Relaxed structures: Gd2Ti2O7

In Gd2Ti2O7, one Gd atom in 8 was replaced by Mn, La or Dy. All runs used one cell of 44 atoms, in which the atoms and the lattice relaxed.

La substituting for Gd in Gd2Ti2O7 (Fd-3m), 1 in 8, spin-polarized, relaxed in PBEsol:
44
Lattice="5.0797 -0.0075 5.0806 5.0847 0.0001 -5.0856 -0.0073 10.1642 -0.0076" pbc="T T T"
Ti 6.333 1.277 -3.823
Gd 3.862 3.707 -3.827
La 6.345 6.355 -3.818
O 5.083 0.003 -3.027
O 5.553 2.55 -2.552
O 7.611 0.513 -2.541
O 2.532 2.534 -2.537
O 7.635 4.568 -2.518
O 2.527 5.554 -2.536
O 4.572 7.651 -2.534
O 7.664 7.682 -2.499
O 5.066 5.068 -2.038
Gd 6.359 9.027 -1.367
Ti 3.867 6.371 -1.282
Gd 3.71 1.271 -1.178
Ti 6.342 3.765 -1.24
Gd 8.774 6.348 -1.169
Ti 1.265 8.872 -1.237
O 7.62 2.531 -0.462
O 2.549 7.646 -0.502
O 10.104 5.022 -0.051
O 2.04 0.014 -0.002
O 5.071 0.003 -0.005
O 8.077 -0.002 -0.015
O 10.149 2.042 -0.004
O 5.071 2.991 0.005
O 3.033 5.071 -0.012
O 7.119 5.079 -0.006
O 5.072 7.136 0.007
O 10.128 8.128 -0.028
O 2.528 2.541 0.482
O 7.621 7.609 0.501
Gd 6.345 1.269 1.264
Ti 3.771 3.838 1.252
Ti 6.366 6.327 1.303
Gd 3.941 8.803 1.286
Ti 8.83 8.932 1.264
O 5.074 5.07 2.039
O 4.613 2.537 2.54
O 5.576 7.618 2.537
O 7.6 9.71 2.531
O 5.062 10.153 2.992
Gd 6.313 3.865 3.7
Ti 3.836 1.266 3.762

La substituting for Gd in Gd2Ti2O7 (Fd-3m), 1 in 8, spin-polarized, relaxed in r2SCAN:
44
Lattice="5.1067 -0.0037 5.1073 5.1066 0.0025 -5.1071 -0.0011 10.2138 -0.0062" pbc="T T T"
Ti 6.364 1.258 -3.806
Gd 3.866 3.764 -3.823
O 5.107 0.004 -3.033
O 2.547 2.546 -2.55
O 5.586 2.562 -2.558
O 7.655 0.508 -2.549
O 7.673 4.588 -2.531
O 4.586 7.687 -2.546
O 7.701 7.719 -2.509
O 5.089 5.094 -2.041
Ti 6.375 3.816 -1.258
Ti 3.878 6.421 -1.267
Ti 1.273 8.94 -1.262
Gd 6.393 9.017 -1.31
Gd 3.758 1.26 -1.227
Gd 8.851 6.364 -1.22
O 7.66 2.554 -0.471
O 2.561 7.684 -0.52
O 2.056 0.008 0.002
O 5.098 0.012 0.003
O 8.122 0.006 -0.005
O 10.205 2.049 0.004
O 5.104 3.022 0.008
O 3.063 5.094 -0.014
O 7.151 5.112 -0.006
O 10.159 5.052 -0.044
O 5.1 7.184 0.002
O 10.181 8.191 -0.027
O 2.544 2.554 0.487
O 7.658 7.657 0.499
Ti 3.79 3.828 1.242
Gd 6.381 1.293 1.26
Ti 6.387 6.349 1.33
La 1.27 6.398 1.262
Gd 3.923 8.91 1.315
Ti 8.877 8.953 1.258
O 5.098 5.105 2.056
O 7.647 9.752 2.544
O 4.629 2.554 2.558
O 7.648 5.581 2.554
O 5.606 7.663 2.55
O 5.099 0.001 3.028
Ti 3.854 1.297 3.813
Gd 6.354 3.851 3.759
